Relaxed structures: PdS

Biaxial strain was applied to PdS in the (0001) plane. Positive strain is tensile. The atoms and the rest of the lattice relaxed, so that the only stress is the imposed one.

PdS (P63/mmc), -2% biaxial strain in the (0001) plane, relaxed in PBEsol (VASP):
{"group": "P6_3/mmc", "cell": {"a": 3.515, "c": 5.785}, "sites": [["Pd", "2a", 0, 0, 0], ["S", "2c", "1/3", "2/3", 0.25]]}

PdS (P63/mmc), -2% biaxial strain in the (0001) plane, relaxed in LDA (Quantum ESPRESSO):
{"group": "P6_3/mmc", "cell": {"a": 3.498, "c": 5.73}, "sites": [["Pd", "2a", 0, 0, 0], ["S", "2c", "1/3", "2/3", 0.25]]}

PdS (P63/mmc), -2% biaxial strain in the (0001) plane, relaxed in r2SCAN (VASP):
{"group": "P6_3/mmc", "cell": {"a": 3.532, "c": 5.916}, "sites": [["Pd", "2a", 0, 0, 0], ["S", "2c", "1/3", "2/3", 0.25]]}

PdS (P63/mmc), -1% biaxial strain in the (0001) plane, relaxed in PBEsol (VASP):
{"group": "P6_3/mmc", "cell": {"a": 3.551, "c": 5.713}, "sites": [["Pd", "2a", 0, 0, 0], ["S", "2c", "1/3", "2/3", 0.25]]}

PdS (P63/mmc), -1% biaxial strain in the (0001) plane, relaxed in LDA (Quantum ESPRESSO):
{"group": "P6_3/mmc", "cell": {"a": 3.534, "c": 5.658}, "sites": [["Pd", "2a", 0, 0, 0], ["S", "2c", "1/3", "2/3", 0.25]]}

PdS (P63/mmc), -1% biaxial strain in the (0001) plane, relaxed in r2SCAN (VASP):
{"group": "P6_3/mmc", "cell": {"a": 3.568, "c": 5.846}, "sites": [["Pd", "2a", 0, 0, 0], ["S", "2c", "1/3", "2/3", 0.25]]}

PdS (P63/mmc), +1% biaxial strain in the (0001) plane, relaxed in PBEsol (VASP):
{"group": "P6_3/mmc", "cell": {"a": 3.623, "c": 5.589}, "sites": [["Pd", "2a", 0, 0, 0], ["S", "2c", "1/3", "2/3", 0.25]]}

PdS (P63/mmc), +1% biaxial strain in the (0001) plane, relaxed in LDA (Quantum ESPRESSO):
{"group": "P6_3/mmc", "cell": {"a": 3.606, "c": 5.534}, "sites": [["Pd", "2a", 0, 0, 0], ["S", "2c", "1/3", "2/3", 0.25]]}

PdS (P63/mmc), +1% biaxial strain in the (0001) plane, relaxed in r2SCAN (VASP):
{"group": "P6_3/mmc", "cell": {"a": 3.64, "c": 5.719}, "sites": [["Pd", "2a", 0, 0, 0], ["S", "2c", "1/3", "2/3", 0.25]]}

PdS (P63/mmc), +2% biaxial strain in the (0001) plane, relaxed in PBEsol (VASP):
{"group": "P6_3/mmc", "cell": {"a": 3.658, "c": 5.535}, "sites": [["Pd", "2a", 0, 0, 0], ["S", "2c", "1/3", "2/3", 0.25]]}

PdS (P63/mmc), +2% biaxial strain in the (0001) plane, relaxed in LDA (Quantum ESPRESSO):
{"group": "P6_3/mmc", "cell": {"a": 3.641, "c": 5.481}, "sites": [["Pd", "2a", 0, 0, 0], ["S", "2c", "1/3", "2/3", 0.25]]}

PdS (P63/mmc), +2% biaxial strain in the (0001) plane, relaxed in r2SCAN (VASP):
{"group": "P6_3/mmc", "cell": {"a": 3.676, "c": 5.664}, "sites": [["Pd", "2a", 0, 0, 0], ["S", "2c", "1/3", "2/3", 0.25]]}

PdS (P63/mmc), +2% biaxial strain in the (0001) plane, other dimensions held, relaxed in PBEsol (VASP):
{"group": "P6_3/mmc", "cell": {"a": 3.658, "c": 5.648}, "sites": [["Pd", "2a", 0, 0, 0], ["S", "2c", "1/3", "2/3", 0.25]]}

PdS (P63/mmc), +2% biaxial strain in the (0001) plane, other dimensions held, relaxed in LDA (Quantum ESPRESSO):
{"group": "P6_3/mmc", "cell": {"a": 3.641, "c": 5.593}, "sites": [["Pd", "2a", 0, 0, 0], ["S", "2c", "1/3", "2/3", 0.25]]}

PdS (P63/mmc), +2% biaxial strain in the (0001) plane, other dimensions held, relaxed in r2SCAN (VASP):
{"group": "P6_3/mmc", "cell": {"a": 3.676, "c": 5.78}, "sites": [["Pd", "2a", 0, 0, 0], ["S", "2c", "1/3", "2/3", 0.25]]}
